Magnetic moments of Ba3V2Ge4O14 (C2)

The starting structure is that of Ba3Fe2Ge4O14 (C2), with Fe replaced by V.

VASP relaxed the atoms and the lattice in PBE+U, with PBE PAW potentials (O, V_pv, Ge_d, Ba_sv_GW), a 520 eV cutoff, Gaussian smearing of 0.05 eV, U = 3.25 eV on V d and 3×3×4 k-points along the computed cell's own vectors. r2SCAN was run once at that geometry, with no U, from the same starting spins. The spins are collinear and spin–orbit coupling is left out, so no moment has an orbital part. An atom's moment is the part within a sphere round it, so the atoms' moments needn't add up to the cell's. In a test, such moments on V to Ni lay typically 0.2 to 0.4 μB from measured ordered moments. In a test, a search of spin orders like the one below ended with antiparallel spins for three in four known antiferromagnets, and with parallel ones for seven in eight ferromagnets.

Computing times, on virtual CPUs of a shared server
Method | k-points | Work | Runs | Total CPU time
PBE+U (VASP) | 3×3×4 | 1 cell of 23 atoms, relaxed | 10 | 6.5 h
r2SCAN (VASP) | 3×3×4 | 1 cell of 23 atoms, fixed geometry | 1 | 81 min
A total includes any relaxation, mostly from another method's geometry, and further runs for band edges, spin states, other properties or references, whose cells and meshes can differ.

The PBE+U formation energy is against the pure elements, each relaxed by the same method but with no U on V. It includes the fitted corrections of Wang et al. (2021) that the Materials Project uses: −0.687 eV for each O and −1.700 eV for each V. In a test on known compounds, such values lay typically 0.05 eV per atom from measured enthalpies, and over 0.18 in one case of ten. It doesn't show whether the crystal is stable against other compounds.

The crystal is monoclinic (C2). Its 23-atom cell in JSON:
{"lattice_angstrom": [[7.5634, -4.1661, -0.0782], [7.5634, 4.1661, -0.0782], [-0.1302, 0.0, 5.432]], "species": ["O", "O", "O", "O", "O", "O", "O", "O", "O", "O", "O", "O", "O", "O", "V", "V", "Ge", "Ge", "Ge", "Ge", "Ba", "Ba", "Ba"], "fractional": [[0.1206, 0.7602, 0.7883], [0.776, 0.0941, 0.7957], [0.0646, 0.1154, 0.6851], [0.8846, 0.9354, 0.3149], [0.9059, 0.224, 0.2043], [0.2398, 0.8794, 0.2117], [0.6756, 0.6714, 0.193], [0.3286, 0.3244, 0.807], [0.1446, 0.547, 0.3573], [0.5317, 0.2968, 0.3517], [0.2864, 0.1721, 0.3373], [0.8279, 0.7136, 0.6627], [0.7032, 0.4683, 0.6483], [0.453, 0.8554, 0.6427], [0.9958, 0.0042, 0.0], [0.7944, 0.2056, 0.5], [0.2415, 0.0059, 0.4676], [0.9941, 0.7585, 0.5324], [0.6647, 0.6678, 0.5096], [0.3322, 0.3353, 0.4904], [0.4506, 0.5494, 0.0], [0.5856, 0.0013, 0.015], [0.9987, 0.4144, 0.985]]}

Spin moments in μB, in the same order of atoms:
PBE+U: 0.00 0.00 0.00 0.00 0.00 0.00 0.00 0.00 0.00 0.00 0.00 0.00 0.00 0.00 1.87 −1.87 0.00 0.00 0.00 0.00 0.00 0.00 0.00
r2SCAN: 0.00 0.00 0.00 0.00 0.00 0.00 0.00 0.00 0.00 0.00 0.00 0.00 0.00 0.00 1.81 −1.82 0.00 0.00 0.00 0.00 0.00 0.00 0.00

Net spin moment of the 23-atom cell: PBE+U gives 0.00 μB, r2SCAN gives 0.00 μB
Formation energy: PBE+U gives −2.619 eV/atom
Volume: PBE+U gives 14.88 Å³ per atom

In PBE+U the state given has antiparallel spins that cancel, and a gap at the computed k-points. Its spins started with sizes of 3 μB on V. The crystal was first relaxed from a start with parallel spins, and one other pattern of signs was then tried at that geometry. That lay 12 meV per atom of V below the first state, so it was relaxed in its turn and is the one given. The first had parallel spins, with a net moment of 4.00 μB for this cell. An order that wasn't tried may lie lower. The relaxation kept the symmetry of the atoms and their starting spins. Any distortions of under 0.02 Å were then averaged out.